Relaxed structures: CoSb3

The amount of Ru in CoSb3 was varied, by putting it in place of one Co atom in cells of 32 and 16 atoms. In each cell the atoms and the lattice relaxed.

Ru substituting for Co in CoSb3 (Im-3), 12.5% Ru, relaxed in r2SCAN (VASP):
{"group": "R-3", "cell": {"a": 12.872, "c": 15.695}, "sites": [["Co", "3b", 0, 0, 0.5], ["Co", "9d", 0, 0.5, 0.5], ["Co", "9e", 0, 0.5, 0], ["Ru", "3a", 0, 0, 0], ["Sb", "18f", 0.0049, 0.1693, 0.586], ["Sb", "18f", 0.0062, 0.1736, 0.0874], ["Sb", "18f", 0.0573, 0.6083, 0.8584], ["Sb", "18f", 0.0577, 0.7832, 0.6917]]}

Ru substituting for Co in CoSb3 (Im-3), 12.5% Ru, relaxed in PBE (VASP):
{"group": "R-3", "cell": {"a": 12.954, "c": 15.8}, "sites": [["Co", "3b", 0, 0, 0.5], ["Co", "9d", 0, 0.5, 0.5], ["Co", "9e", 0, 0.5, 0], ["Ru", "3a", 0, 0, 0], ["Sb", "18f", 0.0044, 0.1688, 0.5859], ["Sb", "18f", 0.0056, 0.1731, 0.0873], ["Sb", "18f", 0.0574, 0.7828, 0.692], ["Sb", "18f", 0.0575, 0.6086, 0.8588]]}

Ru substituting for Co in CoSb3 (Im-3), 25% Ru, relaxed in r2SCAN (VASP):
{"group": "R-3", "cell": {"a": 12.924, "c": 7.871}, "sites": [["Co", "9d", 0, 0.5, 0.5], ["Ru", "3b", 0, 0, 0.5], ["Sb", "18f", 0.0056, 0.1739, 0.3256], ["Sb", "18f", 0.0576, 0.7828, 0.1152]]}

Ru substituting for Co in CoSb3 (Im-3), 25% Ru, relaxed in PBE (VASP):
{"group": "R-3", "cell": {"a": 13.007, "c": 7.922}, "sites": [["Co", "9d", 0, 0.5, 0.5], ["Ru", "3b", 0, 0, 0.5], ["Sb", "18f", 0.0052, 0.1736, 0.3259], ["Sb", "18f", 0.0573, 0.7825, 0.1146]]}
